Orthorhombic CsRbCr2F8 from first principles

The starting structure is that of RbAlF4 (Pmmn), with Al replaced by Cr, and the Rb on one of its sites replaced by Cs.

VASP relaxed the atoms and the lattice in PBE+U, with PBE PAW potentials (F, Cr_pv, Rb_sv, Cs_sv), a 520 eV cutoff, Gaussian smearing of 0.05 eV, U = 3.7 eV on Cr d and 3×3×4 k-points along the computed cell's own vectors. r2SCAN was run once at that geometry, with no U, from the same starting spins. Its potential for Cr has the 3p shell in the core. The spins are collinear and spin–orbit coupling is left out, so no moment has an orbital part. An atom's moment is the part within a sphere round it, so the atoms' moments needn't add up to the cell's. In a test, such moments on V to Ni lay typically 0.2 to 0.4 μB from measured ordered moments. In a test, a search of spin orders like the one below ended with antiparallel spins for three in four known antiferromagnets, and with parallel ones for seven in eight ferromagnets.

Computing times, on virtual CPUs of a shared Intel Xeon server
Method | k-points | Work | Runs | Total CPU time
PBE+U (VASP) | 3×3×4 | 1 cell of 24 atoms, relaxed | 6 | 3.6 h
r2SCAN (VASP) | 3×3×4 | 1 cell of 24 atoms, fixed geometry | 1 | 84 min
A total includes any relaxation, mostly from another method's geometry, and further runs for band edges, spin states, other properties or references, whose cells and meshes can differ.

The PBE+U formation energy is against the pure elements, each relaxed by the same method but with no U on Cr. It includes the fitted corrections of Wang et al. (2021) that the Materials Project uses: −0.462 eV for each F and −1.999 eV for each Cr. In a test on known compounds, such values lay typically 0.05 eV per atom from measured enthalpies, and over 0.18 in one case of ten. It doesn't show whether the crystal is stable against other compounds.

Net spin moment of the 24-atom cell: PBE+U gives 0.00 μB, r2SCAN gives 0.00 μB
Formation energy: PBE+U gives −3.104 eV/atom
Volume: PBE+U gives 16.46 Å³ per atom

In PBE+U the state given has antiparallel spins that cancel, and a gap at the computed k-points. Its spins started with sizes of 4 μB on Cr. The crystal was first relaxed from a start with parallel spins, and two other patterns of signs were then tried at that geometry. The lower lay 8 meV per atom of Cr below the first state, so it was relaxed in its turn and is the one given. The first had parallel spins, with a net moment of 12.00 μB for this cell. So small a difference leaves the true order open. The relaxation kept the symmetry of the atoms and their starting spins. Any distortions of under 0.02 Å were then averaged out.

The crystal is orthorhombic (Pmmn). Its 24-atom cell in extended XYZ format, in Å:
24
Lattice="7.7201 0 0 0 7.7367 0 0 0 6.612" pbc="T T T"
F 6.028 1.696 4.732
F 1.692 6.041 4.732
F 2.168 2.172 1.88
F 5.552 5.564 1.88
F 5.552 2.172 1.88
F 2.168 5.564 1.88
F 1.692 1.696 4.732
F 6.028 6.041 4.732
F 6.111 3.868 6.34
F 1.609 3.868 6.34
F 2.251 0 0.272
F 5.469 0 0.272
F 3.86 5.519 6.25
F 3.86 2.218 6.25
F 0 6.086 0.362
F 0 1.65 0.362
Cr 5.79 1.934 0
Cr 1.93 5.803 0
Cr 1.93 1.934 0
Cr 5.79 5.803 0
Rb 0 0 3.102
Rb 3.86 3.868 3.51
Cs 3.86 0 3.307
Cs 0 3.868 3.305

Spin moments in μB, in the same order of atoms:
PBE+U: 0.01 0.01 −0.01 −0.01 0.01 0.01 −0.01 −0.01 0.00 0.00 0.00 0.00 0.00 0.00 0.00 0.00 2.90 2.90 −2.90 −2.90 0.00 0.00 0.00 0.00
r2SCAN: 0.02 0.02 −0.02 −0.02 0.02 0.02 −0.02 −0.02 0.00 0.00 0.00 0.00 0.00 0.00 0.00 0.00 2.85 2.85 −2.85 −2.85 0.00 0.00 0.00 0.00